Relaxed structures: Sn3S2Se4

In Sn3S2Se4, one Se atom in 16 (site 1 of 2) was replaced by Cl or I. All runs used one cell of 36 atoms, in which the atoms and the lattice relaxed.

Sn3S2Se4 (P-3m1), relaxed in r2SCAN+D3(BJ) (VASP):
{"group": "P-3m1", "cell": {"a": 3.772, "c": 18.463}, "sites": [["S", "2d", "1/3", "2/3", 0.923], ["Se", "2d", "1/3", "2/3", 0.2427], ["Se", "2d", "1/3", "2/3", 0.5851], ["Sn", "1a", 0, 0, 0], ["Sn", "2c", 0, 0, 0.3288]]}

Sn3S2Se4 (P-3m1), relaxed in rev-vdW-DF2 (VASP):
{"group": "P-3m1", "cell": {"a": 3.806, "c": 18.235}, "sites": [["S", "2d", "1/3", "2/3", 0.0791], ["Se", "2d", "1/3", "2/3", 0.417], ["Se", "2d", "1/3", "2/3", 0.7602], ["Sn", "1a", 0, 0, 0], ["Sn", "2c", 0, 0, 0.3284]]}

Sn3S2Se4 (P-3m1), relaxed in LDA (CP2K):
{"group": "P-3m1", "cell": {"a": 3.749, "c": 17.63}, "sites": [["S", "2d", "1/3", "2/3", 0.0807], ["Se", "2d", "1/3", "2/3", 0.4162], ["Se", "2d", "1/3", "2/3", 0.7632], ["Sn", "1a", 0, 0, 0], ["Sn", "2c", 0, 0, 0.3264]]}

Cl substituting for Se (site 1 of 2) in Sn3S2Se4 (P-3m1), 1 in 16, relaxed in r2SCAN+D3(BJ) (VASP):
{"group": "P3m1", "cell": {"a": 7.551, "c": 18.441}, "sites": [["Cl", "1a", 0, 0, 0.7556], ["S", "1a", 0, 0, 0.0776], ["S", "1c", "2/3", "1/3", 0.9234], ["S", "3d", 0.1655, 0.331, 0.9228], ["S", "3d", 0.5007, 0.0014, 0.0774], ["Se", "1a", 0, 0, 0.415], ["Se", "1c", "2/3", "1/3", 0.2425], ["Se", "1c", "2/3", "1/3", 0.5792], ["Se", "3d", 0.0003, 0.5001, 0.4152], ["Se", "3d", 0.1651, 0.3302, 0.587], ["Se", "3d", 0.1662, 0.3323, 0.2424], ["Se", "3d", 0.5007, 0.0015, 0.7592], ["Sn", "1b", "1/3", "2/3", 0.0001], ["Sn", "1b", "1/3", "2/3", 0.3282], ["Sn", "1b", "1/3", "2/3", 0.6737], ["Sn", "3d", 0.3331, 0.1666, 0.3286], ["Sn", "3d", 0.3333, 0.1666, 0.0005], ["Sn", "3d", 0.3463, 0.1731, 0.6686]]}

Cl substituting for Se (site 1 of 2) in Sn3S2Se4 (P-3m1), 1 in 16, relaxed in rev-vdW-DF2 (VASP):
{"group": "P3m1", "cell": {"a": 7.617, "c": 18.189}, "sites": [["Cl", "1a", 0, 0, 0.7579], ["S", "1a", 0, 0, 0.0801], ["S", "1c", "2/3", "1/3", 0.9215], ["S", "3d", 0.1663, 0.3327, 0.921], ["S", "3d", 0.5001, 0.0002, 0.0801], ["Se", "1a", 0, 0, 0.4176], ["Se", "1c", "2/3", "1/3", 0.2399], ["Se", "1c", "2/3", "1/3", 0.5762], ["Se", "3d", 0.0015, 0.5008, 0.4177], ["Se", "3d", 0.1649, 0.3298, 0.5841], ["Se", "3d", 0.1662, 0.3323, 0.2396], ["Se", "3d", 0.5003, 0.0007, 0.7616], ["Sn", "1b", "1/3", "2/3", 0.0005], ["Sn", "1b", "1/3", "2/3", 0.3275], ["Sn", "1b", "1/3", "2/3", 0.6732], ["Sn", "3d", 0.333, 0.1665, 0.3286], ["Sn", "3d", 0.3333, 0.1667, 0.0008], ["Sn", "3d", 0.3466, 0.1733, 0.6684]]}

Cl substituting for Se (site 1 of 2) in Sn3S2Se4 (P-3m1), 1 in 16, relaxed in LDA (CP2K):
{"group": "P3m1", "cell": {"a": 7.498, "c": 17.622}, "sites": [["Cl", "1a", 0, 0, 0.7612], ["S", "1a", 0, 0, 0.0818], ["S", "1c", "2/3", "1/3", 0.9202], ["S", "3d", 0.1658, 0.3315, 0.9197], ["S", "3d", 0.5009, 0.0017, 0.0817], ["Se", "1a", 0, 0, 0.4165], ["Se", "1c", "2/3", "1/3", 0.237], ["Se", "1c", "2/3", "1/3", 0.577], ["Se", "3d", 0.0008, 0.5004, 0.4169], ["Se", "3d", 0.1648, 0.3296, 0.5848], ["Se", "3d", 0.1661, 0.3322, 0.2368], ["Se", "3d", 0.5003, 0.0007, 0.7642], ["Sn", "1b", "1/3", "2/3", 0.0007], ["Sn", "1b", "1/3", "2/3", 0.3259], ["Sn", "1b", "1/3", "2/3", 0.6749], ["Sn", "3d", 0.333, 0.1665, 0.3266], ["Sn", "3d", 0.3334, 0.1667, 0.001], ["Sn", "3d", 0.3466, 0.1733, 0.6699]]}

I substituting for Se (site 1 of 2) in Sn3S2Se4 (P-3m1), 1 in 16, relaxed in r2SCAN+D3(BJ) (VASP):
{"group": "P3m1", "cell": {"a": 7.572, "c": 18.676}, "sites": [["I", "1a", 0, 0, 0.7706], ["S", "1a", 0, 0, 0.0803], ["S", "1c", "2/3", "1/3", 0.928], ["S", "3d", 0.1677, 0.3354, 0.9288], ["S", "3d", 0.5007, 0.0013, 0.081], ["Se", "1a", 0, 0, 0.4135], ["Se", "1c", "2/3", "1/3", 0.2436], ["Se", "1c", "2/3", "1/3", 0.5745], ["Se", "3d", 0.0009, 0.5005, 0.4134], ["Se", "3d", 0.1657, 0.3314, 0.5822], ["Se", "3d", 0.1664, 0.3327, 0.2432], ["Se", "3d", 0.502, 0.004, 0.7517], ["Sn", "1b", "1/3", "2/3", 0.0059], ["Sn", "1b", "1/3", "2/3", 0.3276], ["Sn", "1b", "1/3", "2/3", 0.6686], ["Sn", "3d", 0.3331, 0.1666, 0.3283], ["Sn", "3d", 0.3338, 0.1669, 0.0046], ["Sn", "3d", 0.3465, 0.1733, 0.6626]]}

I substituting for Se (site 1 of 2) in Sn3S2Se4 (P-3m1), 1 in 16, relaxed in rev-vdW-DF2 (VASP):
{"group": "P3m1", "cell": {"a": 7.637, "c": 18.412}, "sites": [["I", "1a", 0, 0, 0.7727], ["S", "1a", 0, 0, 0.0831], ["S", "1c", "2/3", "1/3", 0.9263], ["S", "3d", 0.1685, 0.3369, 0.9274], ["S", "3d", 0.5008, 0.0016, 0.0841], ["Se", "1a", 0, 0, 0.4161], ["Se", "1c", "2/3", "1/3", 0.241], ["Se", "1c", "2/3", "1/3", 0.571], ["Se", "3d", 0.0024, 0.5012, 0.4159], ["Se", "3d", 0.1659, 0.3319, 0.579], ["Se", "3d", 0.1661, 0.3323, 0.2402], ["Se", "3d", 0.5022, 0.0045, 0.754], ["Sn", "1b", "1/3", "2/3", 0.0072], ["Sn", "1b", "1/3", "2/3", 0.3267], ["Sn", "1b", "1/3", "2/3", 0.6685], ["Sn", "3d", 0.3331, 0.1666, 0.3282], ["Sn", "3d", 0.3339, 0.1669, 0.0052], ["Sn", "3d", 0.3469, 0.1734, 0.6618]]}

I substituting for Se (site 1 of 2) in Sn3S2Se4 (P-3m1), 1 in 16, relaxed in LDA (CP2K):
{"group": "P3m1", "cell": {"a": 7.52, "c": 17.87}, "sites": [["I", "1a", 0, 0, 0.7745], ["S", "1a", 0, 0, 0.0857], ["S", "1c", "2/3", "1/3", 0.9265], ["S", "3d", 0.1688, 0.3377, 0.9277], ["S", "3d", 0.5006, 0.0011, 0.0869], ["Se", "1a", 0, 0, 0.4152], ["Se", "1c", "2/3", "1/3", 0.2387], ["Se", "1c", "2/3", "1/3", 0.5703], ["Se", "3d", 0.003, 0.5015, 0.4149], ["Se", "3d", 0.1657, 0.3313, 0.5786], ["Se", "3d", 0.1661, 0.3322, 0.2377], ["Se", "3d", 0.5023, 0.0046, 0.7548], ["Sn", "1b", "1/3", "2/3", 0.0089], ["Sn", "1b", "1/3", "2/3", 0.3247], ["Sn", "1b", "1/3", "2/3", 0.6686], ["Sn", "3d", 0.3331, 0.1665, 0.3266], ["Sn", "3d", 0.3339, 0.1669, 0.0066], ["Sn", "3d", 0.3472, 0.1736, 0.662]]}
